Relaxed structures: LuNiBi

In strained LuNiBi, one Bi atom in 8 was replaced by Si, Te or Pb. All runs used one cell of 24 atoms, in which the atoms and the lattice normal to the strained plane relaxed.

LuNiBi (I-4m2), under -1% of biaxial strain in the (001) plane, relaxed in PBEsol (VASP):
{"group": "I-4m2", "cell": {"a": 4.413, "c": 6.347}, "sites": [["Bi", "2a", 0, 0, 0], ["Lu", "2b", 0, 0, 0.5], ["Ni", "2c", 0, 0.5, 0.25]]}

Si substituting for Bi in LuNiBi (I-4m2), under -1% of biaxial strain in the (001) plane, 1 in 8, relaxed in PBEsol (VASP):
{"group": "I-4m2", "cell": {"a": 8.826, "c": 12.571}, "sites": [["Bi", "2b", 0, 0, 0.5], ["Bi", "4f", 0, 0.5, 0.0002], ["Bi", "8h", 0.2498, 0.2502, 0.25], ["Lu", "2c", 0, 0.5, 0.25], ["Lu", "2d", 0, 0.5, 0.75], ["Lu", "4e", 0, 0, 0.2429], ["Lu", "8g", 0.2427, 0.2427, 0], ["Ni", "8i", 0, 0.2395, 0.1197], ["Ni", "8i", 0, 0.2504, 0.6252], ["Si", "2a", 0, 0, 0]]}

Te substituting for Bi in LuNiBi (I-4m2), under -1% of biaxial strain in the (001) plane, 1 in 8, relaxed in PBEsol (VASP):
{"group": "I-4m2", "cell": {"a": 8.826, "c": 12.655}, "sites": [["Bi", "2b", 0, 0, 0.5], ["Bi", "4f", 0, 0.5, 0.5006], ["Bi", "8h", 0.2494, 0.2506, 0.75], ["Lu", "2c", 0, 0.5, 0.25], ["Lu", "2d", 0, 0.5, 0.75], ["Lu", "4e", 0, 0, 0.2509], ["Lu", "8g", 0.2494, 0.2494, 0.5], ["Ni", "8i", 0, 0.2452, 0.1227], ["Ni", "8i", 0, 0.2494, 0.6247], ["Te", "2a", 0, 0, 0]]}

Pb substituting for Bi in LuNiBi (I-4m2), under -1% of biaxial strain in the (001) plane, 1 in 8, relaxed in PBEsol (VASP):
{"group": "I-4m2", "cell": {"a": 8.826, "c": 12.72}, "sites": [["Bi", "2b", 0, 0, 0.5], ["Bi", "4f", 0, 0.5, 0.0001], ["Bi", "8h", 0.2497, 0.2503, 0.25], ["Lu", "2c", 0, 0.5, 0.25], ["Lu", "2d", 0, 0.5, 0.75], ["Lu", "4e", 0, 0, 0.2479], ["Lu", "8g", 0.2481, 0.2481, 0], ["Ni", "8i", 0, 0.2507, 0.6253], ["Ni", "8i", 0, 0.2508, 0.1254], ["Pb", "2a", 0, 0, 0]]}
